Relaxed structures: LaPd6In

One point defect at a time was put into LaPd6In: Pd vacancy (next to 4 La and 8 Pd); Pd vacancy (next to 2 In, 2 La and 8 Pd); La vacancy. The perfect cell has 32 atoms. Its lattice was held, and the atoms relaxed.

LaPd6In (P4/mmm), relaxed in r2SCAN:
{"group": "P4/mmm", "cell": {"a": 4.14, "c": 8.078}, "sites": [["In", "1b", 0, 0, 0.5], ["La", "1a", 0, 0, 0], ["Pd", "1c", 0.5, 0.5, 0], ["Pd", "1d", 0.5, 0.5, 0.5], ["Pd", "4i", 0, 0.5, 0.2649]]}

LaPd6In (P4/mmm), relaxed in PBEsol:
{"group": "P4/mmm", "cell": {"a": 4.089, "c": 8.035}, "sites": [["In", "1b", 0, 0, 0.5], ["La", "1a", 0, 0, 0], ["Pd", "1c", 0.5, 0.5, 0], ["Pd", "1d", 0.5, 0.5, 0.5], ["Pd", "4i", 0, 0.5, 0.2632]]}

LaPd6In (P4/mmm), relaxed in r2SCAN+SOC:
{"group": "P4/mmm", "cell": {"a": 4.139, "c": 8.077}, "sites": [["In", "1b", 0, 0, 0.5], ["La", "1a", 0, 0, 0], ["Pd", "1c", 0.5, 0.5, 0], ["Pd", "1d", 0.5, 0.5, 0.5], ["Pd", "4i", 0, 0.5, 0.2651]]}

A neutral Pd vacancy (next to 4 La and 8 Pd) in LaPd6In (P4/mmm), 32-atom cell, relaxed in r2SCAN:
{"group": "I4/mmm", "cell": {"a": 8.28, "c": 16.155}, "sites": [["In", "8f", 0.25, 0.25, 0.25], ["La", "8h", 0.2428, 0.2428, 0.5], ["Pd", "2a", 0, 0, 0], ["Pd", "4c", 0, 0.5, 0], ["Pd", "4d", 0, 0.5, 0.25], ["Pd", "4e", 0, 0, 0.2492], ["Pd", "16n", 0, 0.2503, 0.1306], ["Pd", "16n", 0, 0.2508, 0.3663]]}

A neutral Pd vacancy (next to 4 La and 8 Pd) in LaPd6In (P4/mmm), 32-atom cell, relaxed in PBEsol:
{"group": "I4/mmm", "cell": {"a": 8.177, "c": 16.071}, "sites": [["In", "8f", 0.25, 0.25, 0.25], ["La", "8h", 0.2417, 0.2417, 0], ["Pd", "2b", 0, 0, 0.5], ["Pd", "4c", 0, 0.5, 0], ["Pd", "4d", 0, 0.5, 0.25], ["Pd", "4e", 0, 0, 0.2511], ["Pd", "16n", 0, 0.2503, 0.3707], ["Pd", "16n", 0, 0.2508, 0.133]]}

A neutral Pd vacancy (next to 4 La and 8 Pd) in LaPd6In (P4/mmm), 32-atom cell, relaxed in r2SCAN+SOC:
{"group": "I4/mmm", "cell": {"a": 8.278, "c": 16.155}, "sites": [["In", "8f", 0.25, 0.25, 0.25], ["La", "8h", 0.2427, 0.2427, 0], ["Pd", "2b", 0, 0, 0.5], ["Pd", "4c", 0, 0.5, 0], ["Pd", "4d", 0, 0.5, 0.25], ["Pd", "4e", 0, 0, 0.2508], ["Pd", "16n", 0, 0.2503, 0.3694], ["Pd", "16n", 0, 0.2508, 0.1338]]}

A neutral Pd vacancy (next to 2 In, 2 La and 8 Pd) in LaPd6In (P4/mmm), 32-atom cell, relaxed in r2SCAN:
{"group": "Imm2", "cell": {"a": 8.28, "b": 8.28, "c": 16.155}, "sites": [["In", "4c", 0.2428, 0, 0.497], ["In", "4c", 0.2485, 0.5, 0.5015], ["La", "4c", 0.2418, 0, 0.2561], ["La", "4c", 0.2469, 0, 0.7482], ["Pd", "2a", 0, 0, 0.12], ["Pd", "2a", 0, 0, 0.6163], ["Pd", "2a", 0, 0, 0.882], ["Pd", "2b", 0, 0.5, 0.1144], ["Pd", "2b", 0, 0.5, 0.3821], ["Pd", "2b", 0, 0.5, 0.6196], ["Pd", "2b", 0, 0.5, 0.8845], ["Pd", "4d", 0, 0.2453, 0.497], ["Pd", "4d", 0, 0.248, 0.0009], ["Pd", "4d", 0, 0.2553, 0.7501], ["Pd", "4d", 0, 0.2554, 0.2484], ["Pd", "8e", 0.2479, 0.2465, 0.8824], ["Pd", "8e", 0.2487, 0.2512, 0.6177]]}

A neutral Pd vacancy (next to 2 In, 2 La and 8 Pd) in LaPd6In (P4/mmm), 32-atom cell, relaxed in PBEsol:
{"group": "Imm2", "cell": {"a": 8.177, "b": 8.177, "c": 16.071}, "sites": [["In", "4c", 0.2425, 0, 0.4966], ["In", "4c", 0.2483, 0.5, 0.5013], ["La", "4c", 0.2404, 0, 0.2566], ["La", "4c", 0.2463, 0, 0.7483], ["Pd", "2a", 0, 0, 0.1205], ["Pd", "2a", 0, 0, 0.6173], ["Pd", "2a", 0, 0, 0.881], ["Pd", "2b", 0, 0.5, 0.1152], ["Pd", "2b", 0, 0.5, 0.3806], ["Pd", "2b", 0, 0.5, 0.6213], ["Pd", "2b", 0, 0.5, 0.8831], ["Pd", "4d", 0, 0.2473, 0.4974], ["Pd", "4d", 0, 0.2485, 0.0006], ["Pd", "4d", 0, 0.2556, 0.7503], ["Pd", "4d", 0, 0.2561, 0.2483], ["Pd", "8e", 0.2485, 0.2464, 0.8816], ["Pd", "8e", 0.2489, 0.2512, 0.6185]]}

A neutral Pd vacancy (next to 2 In, 2 La and 8 Pd) in LaPd6In (P4/mmm), 32-atom cell, relaxed in r2SCAN+SOC:
{"group": "Imm2", "cell": {"a": 8.278, "b": 8.278, "c": 16.155}, "sites": [["In", "4c", 0.2426, 0, 0.497], ["In", "4c", 0.2486, 0.5, 0.5016], ["La", "4c", 0.2416, 0, 0.2561], ["La", "4c", 0.2468, 0, 0.7482], ["Pd", "2a", 0, 0, 0.1201], ["Pd", "2a", 0, 0, 0.6163], ["Pd", "2a", 0, 0, 0.8819], ["Pd", "2b", 0, 0.5, 0.1142], ["Pd", "2b", 0, 0.5, 0.3821], ["Pd", "2b", 0, 0.5, 0.6196], ["Pd", "2b", 0, 0.5, 0.8846], ["Pd", "4d", 0, 0.2454, 0.497], ["Pd", "4d", 0, 0.2479, 0.0009], ["Pd", "4d", 0, 0.2554, 0.7501], ["Pd", "4d", 0, 0.2555, 0.2484], ["Pd", "8e", 0.2479, 0.2465, 0.8826], ["Pd", "8e", 0.2487, 0.2511, 0.6176]]}

A neutral La vacancy in LaPd6In (P4/mmm), 32-atom cell, relaxed in r2SCAN:
{"group": "I4/mmm", "cell": {"a": 8.28, "c": 16.155}, "sites": [["In", "4d", 0, 0.5, 0.25], ["In", "4e", 0, 0, 0.249], ["La", "2b", 0, 0, 0.5], ["La", "4c", 0, 0.5, 0], ["Pd", "8f", 0.25, 0.25, 0.25], ["Pd", "8h", 0.2347, 0.2347, 0], ["Pd", "16n", 0, 0.2455, 0.1309], ["Pd", "16n", 0, 0.249, 0.3677]]}

A neutral La vacancy in LaPd6In (P4/mmm), 32-atom cell, relaxed in PBEsol:
{"group": "I4/mmm", "cell": {"a": 8.177, "c": 16.071}, "sites": [["In", "4d", 0, 0.5, 0.25], ["In", "4e", 0, 0, 0.2495], ["La", "2b", 0, 0, 0.5], ["La", "4c", 0, 0.5, 0], ["Pd", "8f", 0.25, 0.25, 0.25], ["Pd", "8h", 0.2349, 0.2349, 0], ["Pd", "16n", 0, 0.2452, 0.1301], ["Pd", "16n", 0, 0.2492, 0.3688]]}

A neutral La vacancy in LaPd6In (P4/mmm), 32-atom cell, relaxed in r2SCAN+SOC:
{"group": "I4/mmm", "cell": {"a": 8.278, "c": 16.155}, "sites": [["In", "4d", 0, 0.5, 0.25], ["In", "4e", 0, 0, 0.2491], ["La", "2b", 0, 0, 0.5], ["La", "4c", 0, 0.5, 0], ["Pd", "8f", 0.25, 0.25, 0.25], ["Pd", "8h", 0.2345, 0.2345, 0], ["Pd", "16n", 0, 0.2455, 0.1309], ["Pd", "16n", 0, 0.2491, 0.3677]]}
